Relaxed structures: Ag9InSn2

Biaxial strain was applied to Ag9InSn2 in the (11-20) plane. Positive strain is tensile. The atoms and the rest of the lattice relaxed, so that the only stress is the imposed one.

Ag9InSn2 (P-6m2), -2.4% biaxial strain in the (11-20) plane, relaxed in PBE (VASP):
{"group": "Amm2", "cell": {"a": 28.121, "b": 3.219, "c": 5.235}, "sites": [["Ag", "2b", 0.5, 0, 0.0109], ["Ag", "4c", 0.0844, 0, 0.6586], ["Ag", "4c", 0.1645, 0, 0.01], ["Ag", "4c", 0.2444, 0, 0.6604], ["Ag", "4c", 0.4202, 0, 0.6606], ["In", "2a", 0, 0, 0.999], ["Sn", "4c", 0.3323, 0, 0.0054]]}

Ag9InSn2 (P-6m2), -1.2% biaxial strain in the (11-20) plane, relaxed in PBE (VASP):
{"group": "Amm2", "cell": {"a": 28.467, "b": 3.164, "c": 5.3}, "sites": [["Ag", "2b", 0.5, 0, 0.005], ["Ag", "4c", 0.0842, 0, 0.6623], ["Ag", "4c", 0.1641, 0, 0.0054], ["Ag", "4c", 0.2439, 0, 0.6644], ["Ag", "4c", 0.4204, 0, 0.6635], ["In", "2a", 0, 0, 0.9983], ["Sn", "4c", 0.3322, 0, 0.0028]]}

Ag9InSn2 (P-6m2), +1.2% biaxial strain in the (11-20) plane, relaxed in PBE (VASP):
{"group": "Amm2", "cell": {"a": 29.158, "b": 3.048, "c": 5.428}, "sites": [["Ag", "2b", 0.5, 0, 0.004], ["Ag", "4c", 0.0843, 0, 0.3306], ["Ag", "4c", 0.1637, 0, 0.0043], ["Ag", "4c", 0.2431, 0, 0.3319], ["Ag", "4c", 0.4207, 0, 0.3312], ["In", "2a", 0, 0, 0.9975], ["Sn", "4c", 0.332, 0, 0.0011]]}

Ag9InSn2 (P-6m2), +2.4% biaxial strain in the (11-20) plane, relaxed in PBE (VASP):
{"group": "Amm2", "cell": {"a": 29.504, "b": 3.009, "c": 5.493}, "sites": [["Ag", "2b", 0.5, 0, 0.0071], ["Ag", "4c", 0.0847, 0, 0.3292], ["Ag", "4c", 0.1636, 0, 0.0078], ["Ag", "4c", 0.2428, 0, 0.3301], ["Ag", "4c", 0.421, 0, 0.3293], ["In", "2a", 0, 0, 0.9969], ["Sn", "4c", 0.3321, 0, 0.0016]]}

Ag9InSn2 (P-6m2), +2.4% biaxial strain in the (11-20) plane, other dimensions held, relaxed in PBE (VASP):
{"group": "Amm2", "cell": {"a": 29.504, "b": 3.097, "c": 5.493}, "sites": [["Ag", "2b", 0.5, 0, 0.0032], ["Ag", "4c", 0.0846, 0, 0.3314], ["Ag", "4c", 0.1635, 0, 0.0037], ["Ag", "4c", 0.2426, 0, 0.3322], ["Ag", "4c", 0.4211, 0, 0.3316], ["In", "2a", 0, 0, 0.998], ["Sn", "4c", 0.332, 0, 0.0005]]}
